Relaxed structures: HfSnO4

The crystal structure of HfSnO4 was changed from P-4m2 to I41/a, P21/c or Cmmm. The composition was held, and the atoms and the lattice relaxed within each structure's symmetry.

HfSnO4 (I41/a), unstable to distortion according to a learned potential, relaxed in PBEsol (VASP):
{"group": "I4_1/a", "origin": 2, "cell": {"a": 5.059, "c": 10.485}, "sites": [["Hf", "4b", 0, 0.25, 0.625], ["O", "16f", 0.2086, 0.4787, 0.7813], ["Sn", "4a", 0, 0.25, 0.125]]}
